Relaxed structures: Y2CN2O2

One point defect at a time was put into Y2CN2O2: C vacancy; O interstitial. The perfect cell has 42 atoms. Its lattice was held, and the atoms relaxed.

Y2CN2O2 (P63/mmc), relaxed in HSE06:
{"group": "P6_3/mmc", "cell": {"a": 3.706, "c": 16.316}, "sites": [["C", "2b", 0, 0, 0.25], ["N", "4e", 0, 0, 0.1751], ["O", "4f", "1/3", "2/3", 0.0517], ["Y", "4f", "1/3", "2/3", 0.5884]]}

A neutral C vacancy in Y2CN2O2 (P63/mmc), 42-atom cell, spin-polarized, relaxed in HSE06:
{"group": "P-62m", "cell": {"a": 6.419, "c": 16.316}, "sites": [["C", "1a", 0, 0, 0], ["C", "2c", "1/3", "2/3", 0], ["C", "2d", "1/3", "2/3", 0.5], ["N", "2e", 0, 0, 0.0751], ["N", "2e", 0, 0, 0.461], ["N", "4h", "1/3", "2/3", 0.0751], ["N", "4h", "1/3", "2/3", 0.4253], ["O", "6i", 0, 0.3285, 0.3069], ["O", "6i", 0, 0.6647, 0.2018], ["Y", "6i", 0, 0.3326, 0.1644], ["Y", "6i", 0, 0.6645, 0.3443]]}

A neutral C vacancy in Y2CN2O2 (P63/mmc), 42-atom cell, spin-polarized, relaxed in PBEsol:
{"group": "P-62m", "cell": {"a": 6.385, "c": 16.255}, "sites": [["C", "1a", 0, 0, 0], ["C", "2c", "1/3", "2/3", 0], ["C", "2d", "1/3", "2/3", 0.5], ["N", "2e", 0, 0, 0.076], ["N", "2e", 0, 0, 0.4608], ["N", "4h", "1/3", "2/3", 0.076], ["N", "4h", "1/3", "2/3", 0.4244], ["O", "6i", 0, 0.3291, 0.3064], ["O", "6i", 0, 0.6649, 0.202], ["Y", "6i", 0, 0.3327, 0.1643], ["Y", "6i", 0, 0.6644, 0.344]]}

A neutral C vacancy in Y2CN2O2 (P63/mmc), 42-atom cell, spin-polarized, relaxed in r2SCAN:
{"group": "P-62m", "cell": {"a": 6.421, "c": 16.368}, "sites": [["C", "1a", 0, 0, 0], ["C", "2c", "1/3", "2/3", 0], ["C", "2d", "1/3", "2/3", 0.5], ["N", "2e", 0, 0, 0.0751], ["N", "2e", 0, 0, 0.4609], ["N", "4h", "1/3", "2/3", 0.0751], ["N", "4h", "1/3", "2/3", 0.4253], ["O", "6i", 0, 0.3288, 0.3068], ["O", "6i", 0, 0.6648, 0.2019], ["Y", "6i", 0, 0.3327, 0.1641], ["Y", "6i", 0, 0.6647, 0.3445]]}

A neutral O interstitial in Y2CN2O2 (P63/mmc), 42-atom cell, relaxed in HSE06:
43
Lattice="5.5588 3.2094 0 0 -6.4187 0 0 0 -16.3161" pbc="T T T"
O 1.825 1.011 -15.568
O 3.666 -2.145 -15.535
O 5.542 1.065 -15.536
Y 5.517 -1.093 -14.955
Y 3.69 2.116 -14.954
Y 1.825 -1.063 -14.944
O 1.821 -3.551 -13.88
N 5.459 -3.15 -13.461
N 3.751 0.059 -13.464
N 1.815 -2.421 -13.024
C 5.527 -3.195 -12.246
C 3.738 0.013 -12.247
C 1.856 -2.859 -11.865
N 0.036 -0.033 -11.017
N 3.727 -0.036 -11.016
N 1.89 -3.316 -10.771
Y 5.556 -1.116 -9.55
Y 1.883 -1.042 -9.526
Y 3.769 2.094 -9.549
O 0.047 -2.171 -8.972
O 3.719 -2.17 -8.97
O 1.883 1.049 -8.955
O 0.02 -4.31 -7.297
O 1.883 -1.085 -7.286
O 3.747 2.108 -7.296
Y 0.034 -2.17 -6.692
Y 3.733 -2.169 -6.691
Y 1.883 1.052 -6.685
N 1.887 -3.237 -5.329
N 0.032 -0.026 -5.324
N 3.744 -0.025 -5.324
C 1.853 -3.239 -4.106
C 3.712 -0.022 -4.102
C 5.554 3.187 -4.102
N 1.82 -3.24 -2.89
N 5.519 -3.228 -2.885
N 3.68 -0.019 -2.885
Y 3.674 -2.161 -1.485
Y 1.824 1.042 -1.494
Y 5.533 1.049 -1.485
O 1.824 -1.099 -0.935
O 5.529 -1.09 -0.908
O 3.678 2.119 -0.908

A neutral O interstitial in Y2CN2O2 (P63/mmc), 42-atom cell, relaxed in PBEsol:
43
Lattice="5.5298 3.1926 0 0 -6.3853 0 0 0 -16.2553" pbc="T T T"
O 1.779 -5.332 -15.506
O 3.608 -2.095 -15.481
O 5.475 1.101 -15.483
Y 3.636 -4.238 -14.896
Y 1.778 -1.018 -14.881
Y 5.448 -1.046 -14.901
O 1.77 -3.473 -13.84
N 5.397 -3.099 -13.424
N 3.692 0.087 -13.43
N 1.747 -2.347 -12.951
C 5.502 -3.183 -12.202
C 3.717 0.005 -12.204
C 1.844 -2.83 -11.805
N 0.076 -0.076 -10.967
N 3.742 -0.08 -10.966
N 1.928 -3.348 -10.726
Y 0.039 -4.348 -9.519
Y 1.914 -1.08 -9.495
Y 3.789 2.039 -9.517
O 0.09 -2.207 -8.94
O 3.738 -2.205 -8.936
O 1.912 1.002 -8.919
O 0.06 -4.334 -7.274
O 1.913 -1.124 -7.261
O 3.768 2.051 -7.273
Y 0.074 -2.205 -6.667
Y 3.753 -2.204 -6.666
Y 1.913 1.001 -6.659
N 1.921 -3.27 -5.321
N 0.075 -0.076 -5.317
N 3.768 -0.076 -5.317
C 1.846 -3.222 -4.09
C 3.694 -0.024 -4.087
C 5.527 3.168 -4.087
N 1.771 -3.174 -2.866
N 5.45 -3.165 -2.862
N 3.62 0.029 -2.862
Y 1.778 -5.305 -1.49
Y 3.617 -2.106 -1.482
Y 5.467 1.087 -1.482
O 3.621 -4.235 -0.902
O 1.778 -1.047 -0.926
O 5.463 -1.043 -0.904

A neutral O interstitial in Y2CN2O2 (P63/mmc), 42-atom cell, relaxed in r2SCAN:
43
Lattice="5.5609 3.2106 0 0 -6.4212 0 0 0 -16.3676" pbc="T T T"
O 1.755 -5.376 -15.611
O 3.594 -2.116 -15.584
O 5.471 1.1 -15.587
Y 3.621 -4.271 -14.992
Y 5.444 -1.061 -15
Y 1.754 -1.036 -14.98
O 1.742 -3.508 -13.925
N 5.388 -3.116 -13.496
N 3.685 0.084 -13.507
N 1.703 -2.37 -13.033
C 5.528 -3.192 -12.283
C 3.742 0.009 -12.288
C 1.854 -2.855 -11.898
N 0.108 -0.064 -11.058
N 3.8 -0.071 -11.055
N 1.984 -3.358 -10.825
Y 0.076 -4.363 -9.59
Y 1.963 -1.078 -9.564
Y 3.848 2.06 -9.587
O 0.127 -2.21 -9.007
O 3.797 -2.206 -8.998
O 1.96 1.016 -8.984
O 0.098 -4.348 -7.322
O 1.961 -1.121 -7.311
O 3.827 2.072 -7.322
Y 0.112 -2.207 -6.709
Y 3.812 -2.206 -6.708
Y 1.962 1.016 -6.701
N 1.974 -3.278 -5.341
N 0.118 -0.066 -5.336
N 3.831 -0.066 -5.337
C 1.858 -3.241 -4.119
C 3.716 -0.024 -4.115
C 5.56 3.186 -4.115
N 1.741 -3.204 -2.903
N 5.441 -3.194 -2.899
N 3.601 0.018 -2.899
Y 1.753 -5.345 -1.502
Y 3.602 -2.129 -1.496
Y 5.463 1.084 -1.495
O 3.606 -4.268 -0.909
O 1.753 -1.065 -0.934
O 5.459 -1.058 -0.911
